Crystal record: B2Al5As5Sb2 (R3m)

This crystal was modelled from Ga2Al5As5Sb2 (R3m; itself made from AlAs by substitution) by replacing Ga by B.

How was it computed?
The geometry is from PBEsol (420 eV cutoff) under symmetry constraints. Single-point runs followed with the hybrid HSE06. Values from the machine-learned potential PET-OMAD-S follow a separate relaxation.

Computing times, on virtual CPUs of a shared Intel Xeon (Granite Rapids) server
Method | k-points | One run
PBEsol | 9×9×1 | 2.8 min on 1 CPU
HSE06 | 5×5×1 | 6.4 min on 2 CPUs
PET-OMAD-S | n/a | under 1 s on 1 CPU
One run is the wall time to compute the 14-atom cell from scratch, at fixed geometry with those k-points, plus any analysis of its bands, orbitals and charges, which differs between methods.

The HSE06 k-mesh misses a band edge, which was reached by a step of 0.20 eV along the PBEsol bands.

Where are the atoms?
The crystal is trigonal (R3m). Its primitive cell in extended XYZ format, in Å:
14
Lattice="-1.9561 3.3881 0 -1.9562 -3.3882 -0.0001 1.9568 1.1297 22.6373" pbc="T T T"
Al 0.001 2.259 16.3
Al -1.956 1.129 12.971
Al 0 0 9.65
Al -1.956 -1.129 6.328
Al -1.956 1.129 3.007
B 0 0 0.035
B 0 0 19.694
As -1.955 1.13 15.423
As 0 0 12.099
As -1.956 -1.129 8.777
As -1.956 1.13 5.455
As 0 0 2.124
Sb 0 0 21.959
Sb 0 2.259 18.978

What does the calculation predict?
Property | PBEsol | HSE06 | PET-OMAD-S
Band gap (eV) | 0.69 | 1.34 | n/a
Formation energy (eV/atom) | −0.159 | n/a | −0.158
Volume per atom (Å³) | 21.43 | n/a | 21.44
Bulk modulus (GPa) | n/a | n/a | 75
Highest TO phonon at Γ (cm⁻¹) | 597 | n/a | 597

In PBEsol the gap is indirect; the valence edge is mainly As p, Sb p and B p; the conduction edge is mainly Al p and As s.

What is known of its stability?
At 0 K, PBEsol finds no imaginary vibration at the zone centre.